Computed properties of Hf2SnGeO8 (Pmmn)

Hf2SnGeO8 was derived from Hf2SnGeO8 (C2/m; itself made from SnO2 by substitution) by rearranging the Sn and Hf atoms into a pattern of space group Pmmn.

VASP relaxed the cell in r2SCAN, with PBE PAW potentials (O, Ge_d, Sn_d, Hf_pv), a 520 eV cutoff, Gaussian smearing of 0.02 eV. A copy was also relaxed with PBEsol (VASP) and the machine-learned potential SevenNet-0.

Computing times, on virtual CPUs of a shared Intel Xeon server
Method | k-points | One run
r2SCAN (VASP) | 3×3×3 | not given
r2SCAN (GPAW) | 3×3×3 | 3.9 min on 8 CPUs
PBEsol (VASP) | 3×3×3 | not given
TPSS (VASP) | 3×3×3 | not given
SevenNet-0 | n/a | under 1 s on 1 CPU
One run is the wall time to compute the 24-atom cell from scratch, at fixed geometry with those k-points, plus any analysis of its bands, orbitals and charges, which differs between methods.

Property | r2SCAN | PBEsol | SevenNet-0
Band gap (eV) | 2.81 | 2.09 | n/a
Formation energy (eV/atom) | −2.819 | −2.641 | −2.568
Volume per atom (Å³) | 11.59 | 11.61 | 11.98
Bulk modulus (GPa) | n/a | n/a | 185
Harmonic-mean electron mass (m_e) | 0.420 | 0.383 | n/a
Harmonic-mean hole mass (m_e) | 1.70 | 1.69 | n/a

In r2SCAN the gap is direct in this ordered cell; the valence edge is mainly O p.

At 0 K, SevenNet-0 finds no imaginary vibration at the zone centre. In r2SCAN another ordering, of space group Immm, lies 25 meV/atom lower.

Orthorhombic, Pmmn (No. 59, origin choice 1), with a = 6.645 Å, b = 6.674 Å, c = 6.273 Å
O 4f (0.312, 0, 0.014), 4f (0.312, 0, 0.477), 4e (0, 0.205, 0.752), 4e (0, 0.198, 0.251)
Ge 2b (1/2, 0, 0.246)
Hf 2b (0, 1/2, 0.254), 2a (0, 0, 0.500)
Sn 2a (0, 0, 0.003)

Hf has 6 O at 2.02 to 2.10 Å; Sn has 6 O at 2.04 to 2.09 Å; Ge has 6 O at 1.91 to 1.97 Å.